Computed properties of CeSnO4 (P4/nmm)

This crystal was modelled from CeO2 (Fm-3m) by making a 2 + 2 superlattice of Ce and Sn (001) planes.

Method
Our DFT code relaxed the cell in HSE06, with our DFT code's soft PAW datasets, plane waves to 420 eV, Gaussian smearing of 0.1 eV. A copy was also relaxed with r2SCAN (our DFT code) and optB88-vdW+U (VASP; U = 5 eV on Ce f).

Computing times, on virtual CPUs of a shared AMD EPYC server
Method | k-points | One run
HSE06 (our DFT code) | 7×7×3 | 2.1 min on 4 CPUs
r2SCAN (our DFT code) | 7×7×3 | 58 s on 1 CPU
optB88-vdW+U (VASP) | 7×7×3 | not given
MS-PBEl (VASP) | 7×7×3 | not given
r2SCAN+D3(BJ)-ATM (our DFT code) | 7×7×3 | 34 s on 1 CPU
One run is the wall time to compute the 12-atom cell from scratch, at fixed geometry with those k-points, plus any analysis of its bands, orbitals and charges, which differs between methods.

A machine-learned potential finds that this structure, once disturbed, distorts and gains at least 142 meV per atom.

Structure
The crystal is tetragonal (P4/nmm). Its primitive cell in JSON:
{"lattice_angstrom": [[3.6948, 0.0, 0.0], [0.0, 3.6948, 0.0], [0.0, 0.0, 10.5176]], "species": ["O", "O", "O", "O", "O", "O", "O", "O", "Sn", "Sn", "Ce", "Ce"], "fractional": [[0.5, 0.0, 0.125], [0.5, 0.0, 0.625], [0.0, 0.5, 0.3622], [0.0, 0.5, 0.8878], [0.0, 0.5, 0.125], [0.0, 0.5, 0.625], [0.5, 0.0, 0.3622], [0.5, 0.0, 0.8878], [0.0, 0.0, 0.0063], [0.5, 0.5, 0.2437], [0.0, 0.0, 0.4947], [0.5, 0.5, 0.7553]]}

Stability
At 0 K, PBEsol in our DFT code finds it unstable, with imaginary vibration at the zone centre (down to 190i cm⁻¹).

Properties
Method | Band gap (eV) | Formation energy (eV/atom) | Volume per atom (Å³) | Harmonic-mean electron mass (m_e)
HSE06 | 2.28 | −2.455 | 11.97 | n/a
r2SCAN | 1.34 | −2.572 | 12.18 | 0.336
optB88-vdW+U | 0.61 | n/a | 12.65 | n/a

In HSE06 the gap is indirect. Local-orbital PBEsol in the program CP2K disagrees on the harmonic-mean electron mass, giving 0.240 m_e.